Relaxed structures: ZnSnO3

The amount of Ga in ZnSnO3 was varied, by putting it in place of one Sn atom in cells of 30 and 20 atoms. In each cell the atoms and the lattice relaxed.

Ga substituting for Sn in ZnSnO3 (C2/m), 16.7% Ga, spin-polarized, relaxed in PBE (VASP):
30
Lattice="-5.6294 4.8483 0.9828 5.6294 4.8483 -0.9828 2.1664 0 -8.1075" pbc="T T T"
O 4.231 3.173 -7.822
O 4.211 6.464 -7.814
Sn 5.475 4.817 -7.278
O -1.399 4.907 -6.839
Sn -0.154 3.263 -6.295
Ga -0.17 6.464 -6.246
O 1.1 1.616 -5.869
O 1.06 4.898 -5.845
O 1.06 8.03 -5.845
O 4.692 4.85 -5.353
Zn 2.746 1.616 -4.921
Zn 2.688 4.852 -4.875
Zn 2.688 8.077 -4.875
O -0.937 3.23 -4.37
O -0.915 6.464 -4.421
O 3.088 3.223 -3.742
O 3.081 6.464 -3.733
Zn -0.521 4.866 -3.3
Zn -0.521 8.062 -3.3
Zn -0.551 1.616 -3.243
O -2.541 4.857 -2.759
O 1.062 1.616 -2.231
O 1.055 4.847 -2.22
O 1.055 8.081 -2.22
Sn 2.333 3.229 -1.804
Sn 2.335 6.464 -1.797
O 3.609 4.839 -1.273
Sn -3.297 4.852 -0.821
O -2.02 3.241 -0.29
O -2.043 6.464 -0.211

Ga substituting for Sn in ZnSnO3 (C2/m), 25% Ga, relaxed in PBE (VASP) (doubtful):
20
Lattice="-5.6157 -1.6144 0.9706 0.001 6.4537 -0.001 -3.4621 -1.6129 -7.0713" pbc="T T T"
O -7.036 -0.021 -5.798
O -7.03 3.253 -5.795
Ga -5.815 -1.615 -5.271
Sn -5.785 1.614 -5.267
O -4.579 -0.048 -4.818
O -4.574 3.27 -4.807
Zn -2.901 -0.015 -3.968
Zn -2.938 3.238 -3.862
O -6.548 -1.614 -3.422
O -6.554 1.613 -3.337
O -2.553 1.591 -2.762
O -2.527 4.862 -2.747
Zn -6.148 -0.03 -2.281
Zn -6.131 3.255 -2.285
O -4.563 -0.005 -1.233
O -4.537 3.233 -1.249
Sn -3.273 1.6 -0.802
Sn -3.266 4.855 -0.796
O -1.993 3.225 -0.296
O -2.018 0.003 -0.221
